Relaxed structures: Ga2SSe2

In Ga2SSe2, every Ga atom was replaced by Al or In. Each began in the structure of Ga2SSe2, and the atoms and the lattice relaxed within its symmetry.

Ga2SSe2 (I41md), relaxed in PBEsol:
{"group": "I4_1md", "cell": {"a": 6.957, "c": 11.221}, "sites": [["Ga", "8b", 0, 0.2374, 0.7499], ["S", "4a", 0, 0, 0.3861], ["Se", "8b", 0, 0.2421, 0.9654]]}

Ga2SSe2 (I41md), relaxed in r2SCAN+rVV10:
{"group": "I4_1md", "cell": {"a": 6.964, "c": 11.121}, "sites": [["Ga", "8b", 0, 0.2374, 0.7496], ["S", "4a", 0, 0, 0.3849], ["Se", "8b", 0, 0.2435, 0.9663]]}

Al2SSe2 (I41md), relaxed in r2SCAN:
{"group": "I4_1md", "cell": {"a": 6.983, "c": 11.222}, "sites": [["Al", "8b", 0, 0.2338, 0.7487], ["S", "4a", 0, 0, 0.3924], ["Se", "8b", 0, 0.2455, 0.9634]]}

Al2SSe2 (I41md), relaxed in r2SCAN+rVV10:
{"group": "I4_1md", "cell": {"a": 6.948, "c": 11.098}, "sites": [["Al", "8b", 0, 0.2341, 0.7485], ["S", "4a", 0, 0, 0.3894], ["Se", "8b", 0, 0.2439, 0.9651]]}

In2SSe2 (I41md), relaxed in PBEsol:
{"group": "I4_1md", "cell": {"a": 7.408, "c": 12.087}, "sites": [["In", "8b", 0, 0.2384, 0.7509], ["S", "4a", 0, 0, 0.3828], ["Se", "8b", 0, 0.2388, 0.966]]}

In2SSe2 (I41md), relaxed in r2SCAN+rVV10:
{"group": "I4_1md", "cell": {"a": 7.416, "c": 11.948}, "sites": [["In", "8b", 0, 0.2388, 0.7505], ["S", "4a", 0, 0, 0.3801], ["Se", "8b", 0, 0.2395, 0.9677]]}

Al2SSe2 (I41md), held on the lattice of Ga2SSe2, relaxed in r2SCAN:
{"group": "I4_1md", "cell": {"a": 7.006, "c": 11.267}, "sites": [["Al", "8b", 0, 0.2337, 0.7487], ["S", "4a", 0, 0, 0.3934], ["Se", "8b", 0, 0.2463, 0.9629]]}

Al2SSe2 (I41md), held on the lattice of Ga2SSe2, relaxed in PBEsol:
{"group": "I4_1md", "cell": {"a": 6.957, "c": 11.221}, "sites": [["Al", "8b", 0, 0.2341, 0.7488], ["S", "4a", 0, 0, 0.3905], ["Se", "8b", 0, 0.2426, 0.9643]]}

Al2SSe2 (I41md), held on the lattice of Ga2SSe2, relaxed in r2SCAN+rVV10:
{"group": "I4_1md", "cell": {"a": 6.964, "c": 11.12}, "sites": [["Al", "8b", 0, 0.234, 0.7485], ["S", "4a", 0, 0, 0.39], ["Se", "8b", 0, 0.2445, 0.9648]]}
